Relaxed structures: CrV2MoN4

Biaxial strain was applied to CrV2MoN4 in the (0001) plane. Positive strain is tensile. The atoms and the rest of the lattice relaxed, so that the only stress is the imposed one.

CrV2MoN4 (P-3m1), relaxed in r2SCAN (VASP):
{"group": "P-3m1", "cell": {"a": 2.755, "c": 10.691}, "sites": [["Cr", "1a", 0, 0, 0], ["Mo", "1b", 0, 0, 0.5], ["N", "2d", "1/3", "2/3", 0.1201], ["N", "2d", "1/3", "2/3", 0.3616], ["V", "2c", 0, 0, 0.2409]]}

CrV2MoN4 (P-3m1), relaxed in PBEsol (VASP):
{"group": "P-3m1", "cell": {"a": 2.734, "c": 10.63}, "sites": [["Cr", "1a", 0, 0, 0], ["Mo", "1b", 0, 0, 0.5], ["N", "2d", "1/3", "2/3", 0.1198], ["N", "2d", "1/3", "2/3", 0.362], ["V", "2c", 0, 0, 0.2412]]}

CrV2MoN4 (P-3m1), relaxed in SCAN+rVV10 (VASP):
{"group": "P-3m1", "cell": {"a": 2.743, "c": 10.678}, "sites": [["Cr", "1a", 0, 0, 0], ["Mo", "1b", 0, 0, 0.5], ["N", "2d", "1/3", "2/3", 0.1205], ["N", "2d", "1/3", "2/3", 0.3616], ["V", "2c", 0, 0, 0.2412]]}

CrV2MoN4 (P-3m1), -1% biaxial strain in the (0001) plane, relaxed in r2SCAN (VASP):
{"group": "P-3m1", "cell": {"a": 2.728, "c": 10.736}, "sites": [["Cr", "1a", 0, 0, 0], ["Mo", "1b", 0, 0, 0.5], ["N", "2d", "1/3", "2/3", 0.1202], ["N", "2d", "1/3", "2/3", 0.3613], ["V", "2c", 0, 0, 0.2408]]}

CrV2MoN4 (P-3m1), -1% biaxial strain in the (0001) plane, relaxed in PBEsol (VASP):
{"group": "P-3m1", "cell": {"a": 2.706, "c": 10.676}, "sites": [["Cr", "1a", 0, 0, 0], ["Mo", "1b", 0, 0, 0.5], ["N", "2d", "1/3", "2/3", 0.1198], ["N", "2d", "1/3", "2/3", 0.3618], ["V", "2c", 0, 0, 0.2411]]}

CrV2MoN4 (P-3m1), -1% biaxial strain in the (0001) plane, relaxed in SCAN+rVV10 (VASP):
{"group": "P-3m1", "cell": {"a": 2.716, "c": 10.722}, "sites": [["Cr", "1a", 0, 0, 0], ["Mo", "1b", 0, 0, 0.5], ["N", "2d", "1/3", "2/3", 0.1206], ["N", "2d", "1/3", "2/3", 0.3614], ["V", "2c", 0, 0, 0.2413]]}

CrV2MoN4 (P-3m1), +1% biaxial strain in the (0001) plane, relaxed in r2SCAN (VASP):
{"group": "P-3m1", "cell": {"a": 2.783, "c": 10.647}, "sites": [["Cr", "1a", 0, 0, 0], ["Mo", "1b", 0, 0, 0.5], ["N", "2d", "1/3", "2/3", 0.12], ["N", "2d", "1/3", "2/3", 0.3619], ["V", "2c", 0, 0, 0.2409]]}

CrV2MoN4 (P-3m1), +1% biaxial strain in the (0001) plane, relaxed in PBEsol (VASP):
{"group": "P-3m1", "cell": {"a": 2.761, "c": 10.586}, "sites": [["Cr", "1a", 0, 0, 0], ["Mo", "1b", 0, 0, 0.5], ["N", "2d", "1/3", "2/3", 0.1197], ["N", "2d", "1/3", "2/3", 0.3623], ["V", "2c", 0, 0, 0.2412]]}

CrV2MoN4 (P-3m1), +1% biaxial strain in the (0001) plane, relaxed in SCAN+rVV10 (VASP):
{"group": "P-3m1", "cell": {"a": 2.771, "c": 10.633}, "sites": [["Cr", "1a", 0, 0, 0], ["Mo", "1b", 0, 0, 0.5], ["N", "2d", "1/3", "2/3", 0.1204], ["N", "2d", "1/3", "2/3", 0.3618], ["V", "2c", 0, 0, 0.2412]]}

CrV2MoN4 (P-3m1), +2% biaxial strain in the (0001) plane, relaxed in r2SCAN (VASP):
{"group": "P-3m1", "cell": {"a": 2.81, "c": 10.603}, "sites": [["Cr", "1a", 0, 0, 0], ["Mo", "1b", 0, 0, 0.5], ["N", "2d", "1/3", "2/3", 0.1199], ["N", "2d", "1/3", "2/3", 0.3622], ["V", "2c", 0, 0, 0.2409]]}

CrV2MoN4 (P-3m1), +2% biaxial strain in the (0001) plane, relaxed in PBEsol (VASP):
{"group": "P-3m1", "cell": {"a": 2.788, "c": 10.543}, "sites": [["Cr", "1a", 0, 0, 0], ["Mo", "1b", 0, 0, 0.5], ["N", "2d", "1/3", "2/3", 0.1196], ["N", "2d", "1/3", "2/3", 0.3626], ["V", "2c", 0, 0, 0.2412]]}

CrV2MoN4 (P-3m1), +2% biaxial strain in the (0001) plane, relaxed in SCAN+rVV10 (VASP):
{"group": "P-3m1", "cell": {"a": 2.798, "c": 10.59}, "sites": [["Cr", "1a", 0, 0, 0], ["Mo", "1b", 0, 0, 0.5], ["N", "2d", "1/3", "2/3", 0.1202], ["N", "2d", "1/3", "2/3", 0.362], ["V", "2c", 0, 0, 0.241]]}

CrV2MoN4 (P-3m1), +2% biaxial strain in the (0001) plane, other dimensions held, relaxed in r2SCAN (VASP):
{"group": "P-3m1", "cell": {"a": 2.81, "c": 10.691}, "sites": [["Cr", "1a", 0, 0, 0], ["Mo", "1b", 0, 0, 0.5], ["N", "2d", "1/3", "2/3", 0.1201], ["N", "2d", "1/3", "2/3", 0.3621], ["V", "2c", 0, 0, 0.2409]]}

CrV2MoN4 (P-3m1), +2% biaxial strain in the (0001) plane, other dimensions held, relaxed in PBEsol (VASP):
{"group": "P-3m1", "cell": {"a": 2.788, "c": 10.631}, "sites": [["Cr", "1a", 0, 0, 0], ["Mo", "1b", 0, 0, 0.5], ["N", "2d", "1/3", "2/3", 0.1198], ["N", "2d", "1/3", "2/3", 0.3626], ["V", "2c", 0, 0, 0.2413]]}

CrV2MoN4 (P-3m1), +2% biaxial strain in the (0001) plane, other dimensions held, relaxed in SCAN+rVV10 (VASP):
{"group": "P-3m1", "cell": {"a": 2.798, "c": 10.675}, "sites": [["Cr", "1a", 0, 0, 0], ["Mo", "1b", 0, 0, 0.5], ["N", "2d", "1/3", "2/3", 0.1203], ["N", "2d", "1/3", "2/3", 0.3619], ["V", "2c", 0, 0, 0.2409]]}
